Crystal record: Ir2BiAsS2 (P21)

This crystal was derived from IrBiS (P213) by replacing 50% of the Bi by As in an ordered pattern.

The geometry is from HSE06 (our DFT code, 420 eV cutoff) under symmetry constraints. Single-point runs followed with G0W0@r2SCAN (VASP). Values from r2SCAN (our DFT code) follow a separate relaxation.

Computing times, on virtual CPUs of a shared AMD EPYC server
Method | k-points | One run
HSE06 (our DFT code) | 3×3×3 | 69 s on 2 CPUs
r2SCAN (our DFT code) | 4×4×4 | 70 s on 1 CPU
MGGAC (VASP) | 4×4×4 | not given
mBJ (VASP) | 4×4×4 | not given
MN15 (VASP) | 2×2×2 | not given
G0W0@r2SCAN (VASP) | 3×3×3 | not given
evGW0@PBEsol (VASP) | 2×2×2 | not given
One run is the wall time to compute the 12-atom cell from scratch, at fixed geometry with those k-points, plus any analysis of its bands, orbitals and charges, which differs between methods. Semilocal runs correct the energies, forces and stresses of HSE06 (our DFT code) for a coarse k-mesh, and a single run's time leaves them out.

The G0W0@r2SCAN k-mesh misses a band edge, which was reached by a step of 0.13 eV along the r2SCAN bands. Spin-orbit coupling is left out of the properties listed below, though the crystal holds Bi and Ir. The formation energy's elemental references include the S8 molecule. The HSE06 k-mesh is coarse, which can put its gap about 0.05 eV off.

The crystal is monoclinic, P21 (No. 4), with a = 5.969 Å, b = 5.970 Å, c = 5.999 Å, β = 91.9°. Its sites are S 2a (0.382, 0.119, 0.625), 2a (0.112, 0.888, 0.148); Ir 2a (0.021, 0.010, 0.746), 2a (0.501, 0.486, 0.723); Bi 2a (0.371, 0.376, 0.123); As 2a (0.117, 0.621, 0.629).

Property | Method and value
Band gap (eV) | HSE06 gives 1.67, G0W0@r2SCAN gives 1.43, r2SCAN gives 1.10
Formation energy (eV/atom) | HSE06 gives −0.535, r2SCAN gives −0.468
Volume per atom (Å³) | HSE06 gives 17.80, r2SCAN gives 18.13
Bulk modulus (GPa) | HSE06 gives 161, r2SCAN gives 152

In HSE06 the gap is indirect. The self-consistent evGW0@PBEsol in the program VASP gives a band gap of 1.34 eV. MN15 typically makes a semiconductor's gap 1.1 eV too wide. The hybrid MN15 in the program VASP disagrees on the band gap, giving 3.40 eV.

At 0 K, PBEsol in our DFT code finds no imaginary vibration at the zone centre. Its HSE06 energy of mixing from IrBiS and IrAsS in the P213 structure is +67 meV/atom.